Relaxed structures: TiCo4Pt

In TiCo4Pt, every Co atom was replaced by Ni, Ru, Rh or Ir. Each began in the structure of TiCo4Pt, and the atoms and the lattice relaxed within its symmetry.

TiCo4Pt (F-43m), spin-polarized, relaxed in SCAN+rVV10 (VASP) (doubtful):
{"group": "F-43m", "cell": {"a": 6.594}, "sites": [["Co", "16e", 0.1253, 0.1253, 0.6253], ["Pt", "4c", 0.25, 0.25, 0.25], ["Ti", "4a", 0, 0, 0]]}

TiNi4Pt (F-43m), relaxed in PBEsol (our DFT code):
{"group": "F-43m", "cell": {"a": 6.566}, "sites": [["Ni", "16e", 0.1246, 0.1246, 0.6246], ["Pt", "4c", 0.25, 0.25, 0.25], ["Ti", "4a", 0, 0, 0]]}

TiNi4Pt (F-43m), relaxed in SCAN+rVV10 (VASP):
{"group": "F-43m", "cell": {"a": 6.54}, "sites": [["Ni", "16e", 0.1245, 0.1245, 0.6245], ["Pt", "4c", 0.25, 0.25, 0.25], ["Ti", "4a", 0, 0, 0]]}

TiRu4Pt (F-43m), unstable to distortion according to a learned potential, relaxed in PBEsol (our DFT code):
{"group": "F-43m", "cell": {"a": 7.065}, "sites": [["Pt", "4c", 0.25, 0.25, 0.25], ["Ru", "16e", 0.124, 0.124, 0.624], ["Ti", "4a", 0, 0, 0]]}

TiRu4Pt (F-43m), unstable to distortion according to a learned potential, relaxed in SCAN+rVV10 (VASP):
{"group": "F-43m", "cell": {"a": 7.058}, "sites": [["Pt", "4c", 0.25, 0.25, 0.25], ["Ru", "16e", 0.1238, 0.1238, 0.6238], ["Ti", "4a", 0, 0, 0]]}

TiRh4Pt (F-43m), unstable to distortion according to a learned potential, relaxed in PBEsol (our DFT code):
{"group": "F-43m", "cell": {"a": 7.075}, "sites": [["Pt", "4c", 0.25, 0.25, 0.25], ["Rh", "16e", 0.1245, 0.1245, 0.6245], ["Ti", "4a", 0, 0, 0]]}

TiRh4Pt (F-43m), unstable to distortion according to a learned potential, relaxed in SCAN+rVV10 (VASP):
{"group": "F-43m", "cell": {"a": 7.064}, "sites": [["Pt", "4c", 0.25, 0.25, 0.25], ["Rh", "16e", 0.1243, 0.1243, 0.6243], ["Ti", "4a", 0, 0, 0]]}

TiIr4Pt (F-43m), unstable to distortion according to a learned potential, relaxed in PBEsol (our DFT code):
{"group": "F-43m", "cell": {"a": 7.184}, "sites": [["Ir", "16e", 0.1248, 0.1248, 0.6248], ["Pt", "4c", 0.25, 0.25, 0.25], ["Ti", "4a", 0, 0, 0]]}

TiIr4Pt (F-43m), unstable to distortion according to a learned potential, relaxed in SCAN+rVV10 (VASP):
{"group": "F-43m", "cell": {"a": 7.116}, "sites": [["Ir", "16e", 0.1248, 0.1248, 0.6248], ["Pt", "4c", 0.25, 0.25, 0.25], ["Ti", "4a", 0, 0, 0]]}

TiRu4Pt (F-43m), held on the lattice of TiCo4Pt, relaxed in r2SCAN (our DFT code):
{"group": "F-43m", "cell": {"a": 6.665}, "sites": [["Pt", "4c", 0.25, 0.25, 0.25], ["Ru", "16e", 0.1243, 0.1243, 0.6243], ["Ti", "4a", 0, 0, 0]]}

TiRu4Pt (F-43m), held on the lattice of TiCo4Pt, relaxed in PBEsol (our DFT code):
{"group": "F-43m", "cell": {"a": 6.59}, "sites": [["Pt", "4c", 0.25, 0.25, 0.25], ["Ru", "16e", 0.1244, 0.1244, 0.6244], ["Ti", "4a", 0, 0, 0]]}

TiRu4Pt (F-43m), held on the lattice of TiCo4Pt, relaxed in SCAN+rVV10 (VASP):
{"group": "F-43m", "cell": {"a": 6.594}, "sites": [["Pt", "4c", 0.25, 0.25, 0.25], ["Ru", "16e", 0.1242, 0.1242, 0.6242], ["Ti", "4a", 0, 0, 0]]}
